Relaxed structures: Ga2BNP2

In Ga2BNP2, every Ga atom was replaced by Al or In. Each began in the structure of Ga2BNP2, and the atoms and the lattice relaxed within its symmetry.

Ga2BNP2 (Cm), relaxed in PBEsol (Quantum ESPRESSO):
{"group": "Cm", "cell": {"a": 11.218, "b": 3.391, "c": 4.876, "beta": 114.81}, "sites": [["B", "2a", 0.4754, 0.5, 0.0096], ["Ga", "2a", 0.1839, 0.5, 0.7094], ["Ga", "2a", 0.3417, 0, 0.2897], ["N", "2a", 0.3529, 0.5, 0.074], ["P", "2a", 0.1513, 0, 0.3699], ["P", "2a", 0.4947, 0, 0.7973]]}

Ga2BNP2 (Cm), relaxed in optPBE-vdW (VASP):
{"group": "Cm", "cell": {"a": 11.359, "b": 3.445, "c": 4.947, "beta": 114.78}, "sites": [["B", "2a", 0.4755, 0.5, 0.0101], ["Ga", "2a", 0.1835, 0.5, 0.7075], ["Ga", "2a", 0.3417, 0, 0.2909], ["N", "2a", 0.3535, 0.5, 0.0731], ["P", "2a", 0.1513, 0, 0.371], ["P", "2a", 0.4946, 0, 0.7974]]}

Al2BNP2 (Cm), relaxed in PBEsol (Quantum ESPRESSO):
{"group": "Cm", "cell": {"a": 11.189, "b": 3.356, "c": 4.861, "beta": 114.58}, "sites": [["Al", "2a", 0.188, 0.5, 0.7191], ["Al", "2a", 0.3424, 0, 0.2801], ["B", "2a", 0.4742, 0.5, 0.0096], ["N", "2a", 0.3504, 0.5, 0.0774], ["P", "2a", 0.1519, 0, 0.3696], ["P", "2a", 0.4932, 0, 0.7941]]}

Al2BNP2 (Cm), relaxed in optPBE-vdW (VASP):
{"group": "Cm", "cell": {"a": 11.284, "b": 3.395, "c": 4.904, "beta": 114.61}, "sites": [["Al", "2a", 0.1877, 0.5, 0.7178], ["Al", "2a", 0.3419, 0, 0.2805], ["B", "2a", 0.4745, 0.5, 0.0098], ["N", "2a", 0.35, 0.5, 0.0768], ["P", "2a", 0.1527, 0, 0.3728], ["P", "2a", 0.4932, 0, 0.7924]]}

In2BNP2 (Cm), relaxed in PBEsol (Quantum ESPRESSO):
{"group": "Cm", "cell": {"a": 11.804, "b": 3.56, "c": 5.278, "beta": 114.77}, "sites": [["B", "2a", 0.4749, 0.5, 0.0127], ["In", "2a", 0.1808, 0.5, 0.7029], ["In", "2a", 0.3476, 0, 0.3018], ["N", "2a", 0.3602, 0.5, 0.0693], ["P", "2a", 0.1429, 0, 0.3446], ["P", "2a", 0.4934, 0, 0.8186]]}

In2BNP2 (Cm), relaxed in optPBE-vdW (VASP):
{"group": "Cm", "cell": {"a": 11.982, "b": 3.635, "c": 5.364, "beta": 114.79}, "sites": [["B", "2a", 0.4749, 0.5, 0.0145], ["In", "2a", 0.1802, 0.5, 0.7007], ["In", "2a", 0.3474, 0, 0.302], ["N", "2a", 0.3613, 0.5, 0.0689], ["P", "2a", 0.1428, 0, 0.3455], ["P", "2a", 0.4933, 0, 0.8184]]}

In2BNP2 (Cm), held on the lattice of Ga2BNP2, relaxed in PBEsol (Quantum ESPRESSO):
{"group": "Cm", "cell": {"a": 11.218, "b": 3.392, "c": 4.875, "beta": 114.8}, "sites": [["B", "2a", 0.4752, 0.5, 0.0056], ["In", "2a", 0.1797, 0.5, 0.7054], ["In", "2a", 0.3482, 0, 0.3047], ["N", "2a", 0.3596, 0.5, 0.0721], ["P", "2a", 0.1432, 0, 0.3392], ["P", "2a", 0.4941, 0, 0.823]]}

In2BNP2 (Cm), held on the lattice of Ga2BNP2, relaxed in optPBE-vdW (VASP):
{"group": "Cm", "cell": {"a": 11.359, "b": 3.446, "c": 4.946, "beta": 114.78}, "sites": [["B", "2a", 0.4758, 0.5, 0.007], ["In", "2a", 0.1796, 0.5, 0.7044], ["In", "2a", 0.3475, 0, 0.3043], ["N", "2a", 0.3605, 0.5, 0.0717], ["P", "2a", 0.143, 0, 0.3411], ["P", "2a", 0.4937, 0, 0.8215]]}

In2BNP2 (Cm), held on the lattice of Ga2BNP2, relaxed in r2SCAN (VASP):
{"group": "Cm", "cell": {"a": 11.244, "b": 3.409, "c": 4.888, "beta": 114.76}, "sites": [["B", "2a", 0.4758, 0.5, 0.007], ["In", "2a", 0.1797, 0.5, 0.7045], ["In", "2a", 0.3475, 0, 0.3042], ["N", "2a", 0.3598, 0.5, 0.0719], ["P", "2a", 0.1434, 0, 0.3418], ["P", "2a", 0.4938, 0, 0.8206]]}
